Co2Cu (I4/mmm)

The starting structure is that of Co (Fm-3m), with 1/3 of the Co replaced by Cu in one ordered arrangement.

The geometry is from PBE (GPAW, 650 eV cutoff) under symmetry constraints. Values from the machine-learned potential PET-OMat-S follow a separate relaxation.

Computing times, on virtual CPUs of a shared server
Method | k-points | One run
PBE (GPAW) | 15×15×15 | 6.3 min on 6 CPUs
PET-OMat-S | n/a | under 1 s on 1 CPU
One run is the wall time to compute the 3-atom cell from scratch, at fixed geometry with those k-points, plus any analysis of its bands, orbitals and charges, which differs between methods.

The density of states is a broadened average over interpolated bands, and can be 20% or more from the value at the Fermi level itself. The Fermi velocity is from interpolated bands, which at times puts it 10 to 20% too low. Bulk Co2Cu was computed with parallel spins. At its relaxed geometry under PBE, the lower of two antiparallel starts ends about 25 meV per magnetic atom higher, and no other order was tried.

data_Co2Cu
_symmetry_space_group_name_H-M 'I4/mmm'
_symmetry_Int_Tables_number 139
_cell_length_a 2.545
_cell_length_b 2.545
_cell_length_c 10.508
_cell_angle_alpha 90
_cell_angle_beta 90
_cell_angle_gamma 90
loop_
_atom_site_label
_atom_site_fract_x
_atom_site_fract_y
_atom_site_fract_z
Co1 0 0 0.3262
Cu1 0 0 0

At 0 K, PBE finds no imaginary vibration at the zone centre. In PBE it is unstable against its elements.

Property | PBE | PET-OMat-S
Formation energy (eV/atom) | 0.116 | 0.103
Spin moment per atom (μB) | 1.06 | n/a
Volume per atom (Å³) | 11.35 | 11.18
Bulk modulus (GPa) | n/a | 172
Density of states at E_F (states/eV per atom) | 0.98 | n/a
Highest phonon at Γ (cm⁻¹) | 261 | 263
Mean Fermi velocity (10⁵ m/s) | 3.3 | n/a

It has no band gap in PBE, and the states at the Fermi level are mainly Co d.